Relaxed structures: LiNbO2

In LiNbO2, one Li atom in 8 was replaced by As or Se. All runs used one cell of 32 atoms, in which the atoms and the lattice relaxed.

As substituting for Li in LiNbO2 (P63/mmc), 1 in 8, spin-polarized, relaxed in r2SCAN:
{"group": "P-3m1", "cell": {"a": 5.829, "c": 11.141}, "sites": [["As", "1a", 0, 0, 0], ["Li", "1b", 0, 0, 0.5], ["Li", "3e", 0, 0.5, 0], ["Li", "3f", 0, 0.5, 0.5], ["Nb", "2d", "1/3", "2/3", 0.7321], ["Nb", "6i", 0.1676, 0.3351, 0.2654], ["O", "2d", "1/3", "2/3", 0.1419], ["O", "2d", "1/3", "2/3", 0.3838], ["O", "6i", 0.1664, 0.3328, 0.6151], ["O", "6i", 0.1703, 0.3406, 0.8501]]}

As substituting for Li in LiNbO2 (P63/mmc), 1 in 8, spin-polarized, relaxed in PBEsol:
{"group": "P-3m1", "cell": {"a": 5.804, "c": 11.072}, "sites": [["As", "1a", 0, 0, 0], ["Li", "1b", 0, 0, 0.5], ["Li", "3e", 0, 0.5, 0], ["Li", "3f", 0, 0.5, 0.5], ["Nb", "2d", "1/3", "2/3", 0.7327], ["Nb", "6i", 0.1675, 0.335, 0.265], ["O", "2d", "1/3", "2/3", 0.142], ["O", "2d", "1/3", "2/3", 0.3835], ["O", "6i", 0.1663, 0.3325, 0.6155], ["O", "6i", 0.1699, 0.3399, 0.851]]}

As substituting for Li in LiNbO2 (P63/mmc), 1 in 8, spin-polarized, relaxed in r2SCAN+D3(BJ):
{"group": "P-3m1", "cell": {"a": 5.807, "c": 11.046}, "sites": [["As", "1a", 0, 0, 0], ["Li", "1b", 0, 0, 0.5], ["Li", "3e", 0, 0.5, 0], ["Li", "3f", 0, 0.5, 0.5], ["Nb", "2d", "1/3", "2/3", 0.7319], ["Nb", "6i", 0.1676, 0.3352, 0.2653], ["O", "2d", "1/3", "2/3", 0.1405], ["O", "2d", "1/3", "2/3", 0.3847], ["O", "6i", 0.1663, 0.3326, 0.6142], ["O", "6i", 0.1707, 0.3415, 0.8511]]}

Se substituting for Li in LiNbO2 (P63/mmc), 1 in 8, relaxed in r2SCAN:
32
Lattice="5.8368 -0.0035 -0.275 -2.9216 5.058 0.3502 -0.5547 0.4951 12.3465" pbc="T T T"
Se 2.412 3.989 0.4
Li -1.247 2.588 1.117
O 3.903 1.357 2.212
O 2.417 3.856 2.318
O 0.953 1.331 2.395
O -0.517 3.812 2.522
Nb 2.476 2.095 3.546
Nb -0.423 2.107 3.73
Nb 1 4.654 3.705
Nb -1.882 4.659 3.861
O 3.996 1.209 4.763
O 1.095 1.212 4.914
O 2.535 3.748 4.909
O -0.374 3.754 5.076
Li 5.517 0.3 5.955
Li 2.624 0.32 6.091
Li 4.053 2.846 6.129
Li 1.168 2.862 6.265
O 2.679 1.959 7.443
O -0.259 1.95 7.558
O 1.221 4.485 7.614
O -1.72 4.474 7.737
Nb 4.197 1.058 8.663
Nb 1.261 1.05 8.756
Nb 2.739 3.582 8.847
Nb -0.196 3.58 8.931
O 2.741 1.816 10.066
O -0.104 1.866 10.124
O 1.307 4.357 10.215
O -1.551 4.39 10.311
Li 1.265 2.53 11.282
Li -0.132 5.166 11.405

Se substituting for Li in LiNbO2 (P63/mmc), 1 in 8, relaxed in PBEsol:
32
Lattice="5.8137 -0.0034 -0.2703 -2.9098 5.0392 0.3495 -0.5493 0.5031 12.2042" pbc="T T T"
Se 2.397 3.973 0.343
Li -1.245 2.581 1.066
O 3.891 1.357 2.16
O 0.956 1.335 2.338
O 2.417 3.851 2.283
O -0.507 3.81 2.467
Nb 2.471 2.098 3.491
Nb 1.003 4.644 3.649
Nb -0.418 2.108 3.669
Nb -1.871 4.649 3.802
O 3.983 1.211 4.699
O 1.096 1.215 4.848
O 2.529 3.742 4.846
O -0.367 3.75 5.009
Li 5.497 0.308 5.885
Li 2.612 0.326 6.019
Li 1.161 2.858 6.193
Li -1.774 2.846 6.33
O 2.672 1.957 7.371
O -0.255 1.949 7.483
O 1.221 4.473 7.544
O -1.709 4.461 7.661
Nb 4.183 1.06 8.583
Nb 1.259 1.05 8.673
Nb 2.732 3.572 8.765
Nb -0.19 3.571 8.852
O 2.735 1.815 9.977
O -0.108 1.858 10.037
O 1.317 4.351 10.134
O -1.548 4.373 10.225
Li 1.245 2.486 11.205
Li -0.156 5.156 11.311

Se substituting for Li in LiNbO2 (P63/mmc), 1 in 8, relaxed in r2SCAN+D3(BJ):
32
Lattice="5.819 -0.0058 -0.2523 -2.9137 5.0433 0.3433 -0.5181 0.5157 12.0751" pbc="T T T"
Se 2.401 3.975 0.33
Li -1.245 2.589 0.977
O 3.923 1.366 2.107
O 2.45 3.862 2.246
O 0.99 1.343 2.276
O -0.482 3.821 2.399
Nb 2.5 2.104 3.446
Nb -0.391 2.118 3.605
Nb 1.028 4.655 3.601
Nb -1.845 4.662 3.744
O 4.011 1.22 4.661
O 1.117 1.224 4.8
O 2.555 3.75 4.81
O -0.346 3.756 4.958
Li 5.52 0.311 5.838
Li 2.634 0.333 5.966
Li 1.181 2.868 6.134
Li -1.758 2.856 6.261
O 2.685 1.964 7.298
O -0.242 1.959 7.401
O 1.233 4.483 7.463
O -1.698 4.473 7.578
Nb 4.195 1.066 8.519
Nb 1.269 1.057 8.607
Nb 2.742 3.58 8.701
Nb -0.182 3.58 8.777
O 2.739 1.818 9.926
O -0.102 1.869 9.971
O 1.317 4.361 10.052
O -1.54 4.381 10.159
Li 1.239 2.444 11.176
Li -0.149 5.171 11.248
